Computed properties of Hf4Cu11Ni (Cm)

Hf4Cu11Ni was modelled from NbNi3 (Pmmn) by replacing Nb by Hf, then replacing 91.7% of the Ni by Cu in an ordered pattern.

How was it computed?
Structure relaxed by r2SCAN in our DFT code. Also run on that structure: the hybrid HSE06 (our DFT code). Relaxed separately: the machine-learned potential PET-OMat-S.

Computing times, on virtual CPUs of a shared AMD EPYC server
Method | k-points | One run
r2SCAN (our DFT code) | 7×7×7 | 2.9 min on 4 CPUs
r2SCAN (VASP) | 7×7×7 | not given
r2SCAN (our DFT code, second run) | 7×7×7 | 3.2 min on 2 CPUs
HSE06 (our DFT code) | 7×7×7 | 3.8 min on 16 CPUs
PET-OMat-S | n/a | under 1 s on 1 CPU
One run is the wall time to compute the 16-atom cell from scratch, at fixed geometry with those k-points, plus any analysis of its bands, orbitals and charges, which differs between methods.

The properties listed below are for a state with no moment on Ni. HSE06 tends to make a metal's bands too wide and its moments too large, so a GGA is often nearer to measurement. The density of states is a broadened average over interpolated bands, and can be 20% or more from the value at the Fermi level itself.

Where are the atoms?
Monoclinic, Cm (No. 8), with a = 9.081 Å, b = 8.780 Å, c = 7.133 Å, β = 129.1°
Cu 4b (0.401, 0.248, 0.994), 2a (0.352, 0, 0.505), 2a (0.847, 0, 0.506), 4b (0.047, 0.249, 0.756), 2a (0.704, 0, 0.744), 2a (0.202, 0, 0.748), 4b (0.294, 0.251, 0.242), 2a (0.458, 0, 0.256)
Ni 2a (0.958, 0, 0.255)
Hf 4b (0.168, 0.244, 0.492), 2a (0.584, 0, 0.006), 2a (0.076, 0, 0.012)

What is known of its stability?
At 0 K, PET-OMat-S finds no imaginary vibration in a supercell of 64 atoms.

What does the calculation predict?
Formation energy (eV/atom): r2SCAN gives −0.161, PET-OMat-S gives −0.179
Volume per atom (Å³): r2SCAN gives 13.79, PET-OMat-S gives 14.04
Bulk modulus (GPa): PET-OMat-S gives 138
Density of states within 0.4 eV of E_F (states/eV per atom): r2SCAN gives 0.45, HSE06 gives 0.38

It has no band gap in r2SCAN. It has none in HSE06 either.